Relaxed structures: SnGe2Te3

In SnGe2Te3, every Te atom was replaced by S or Se. Each began in the structure of SnGe2Te3, and the atoms and the lattice relaxed within its symmetry.

SnGe2S3 (Cm), relaxed in PBEsol (GPAW):
{"group": "Cm", "cell": {"a": 12.835, "b": 3.858, "c": 5.548, "beta": 113.92}, "sites": [["Ge", "2a", 0.1674, 0.5, 0.6804], ["Ge", "2a", 0.4973, 0.5, 0.0043], ["S", "2a", 0.1435, 0.5, 0.1069], ["S", "2a", 0.3185, 0, 0.8138], ["S", "2a", 0.4989, 0.5, 0.4583], ["Sn", "2a", 0.3323, 0, 0.3313]]}
